Relaxed structures: V2AlC

One point defect at a time was put into V2AlC: Al vacancy; Al-on-V antisite. The perfect cell has 32 atoms. Its lattice was held, and the atoms relaxed.

A neutral Al vacancy in V2AlC (P63/mmc), 32-atom cell, relaxed in r2SCAN:
{"group": "P-6m2", "cell": {"a": 5.772, "c": 13.116}, "sites": [["Al", "1f", "2/3", "1/3", 0.5], ["Al", "3j", 0.0004, 0.5002, 0], ["Al", "3k", 0.1664, 0.3329, 0.5], ["C", "2h", "1/3", "2/3", 0.2447], ["C", "6n", 0.3337, 0.1668, 0.249], ["V", "2g", 0, 0, 0.3349], ["V", "2i", "2/3", "1/3", 0.1645], ["V", "6n", 0.001, 0.5005, 0.3342], ["V", "6n", 0.1643, 0.3286, 0.1636]]}

A neutral Al vacancy in V2AlC (P63/mmc), 32-atom cell, relaxed in PBEsol:
{"group": "P-6m2", "cell": {"a": 5.758, "c": 13.025}, "sites": [["Al", "1f", "2/3", "1/3", 0.5], ["Al", "3j", 0.5002, 0.0004, 0], ["Al", "3k", 0.1664, 0.3328, 0.5], ["C", "2h", "1/3", "2/3", 0.2453], ["C", "6n", 0.3334, 0.1667, 0.2489], ["V", "2g", 0, 0, 0.3341], ["V", "2i", "2/3", "1/3", 0.1651], ["V", "6n", 0.0007, 0.5003, 0.3337], ["V", "6n", 0.165, 0.33, 0.1641]]}

A neutral Al-on-V antisite in V2AlC (P63/mmc), 32-atom cell, relaxed in r2SCAN:
{"group": "P3m1", "cell": {"a": 5.772, "c": 13.116}, "sites": [["Al", "1a", 0, 0, 0.2498], ["Al", "1a", 0, 0, 0.5873], ["Al", "1c", "2/3", "1/3", 0.749], ["Al", "3d", 0.0012, 0.5006, 0.2495], ["Al", "3d", 0.1675, 0.3351, 0.7533], ["C", "1b", "1/3", "2/3", 0.0004], ["C", "1b", "1/3", "2/3", 0.5005], ["C", "3d", 0.3332, 0.1666, 0.0006], ["C", "3d", 0.3378, 0.1689, 0.4982], ["V", "1a", 0, 0, 0.9141], ["V", "1c", "2/3", "1/3", 0.0865], ["V", "1c", "2/3", "1/3", 0.4109], ["V", "3d", 0.1666, 0.3332, 0.0861], ["V", "3d", 0.1667, 0.3334, 0.4139], ["V", "3d", 0.5006, 0.0011, 0.9155], ["V", "3d", 0.5025, 0.0049, 0.5835]]}

A neutral Al-on-V antisite in V2AlC (P63/mmc), 32-atom cell, relaxed in PBEsol:
{"group": "P3m1", "cell": {"a": 5.758, "c": 13.025}, "sites": [["Al", "1a", 0, 0, 0.2496], ["Al", "1a", 0, 0, 0.5875], ["Al", "1c", "2/3", "1/3", 0.7492], ["Al", "3d", 0.001, 0.5005, 0.2494], ["Al", "3d", 0.1678, 0.3357, 0.7536], ["C", "1b", "1/3", "2/3", 0.0006], ["C", "1b", "1/3", "2/3", 0.5004], ["C", "3d", 0.3331, 0.1665, 0.0006], ["C", "3d", 0.3373, 0.1686, 0.498], ["V", "1a", 0, 0, 0.915], ["V", "1c", "2/3", "1/3", 0.0858], ["V", "1c", "2/3", "1/3", 0.411], ["V", "3d", 0.1666, 0.3331, 0.0854], ["V", "3d", 0.1668, 0.3337, 0.4141], ["V", "3d", 0.5005, 0.001, 0.9162], ["V", "3d", 0.5025, 0.005, 0.5829]]}
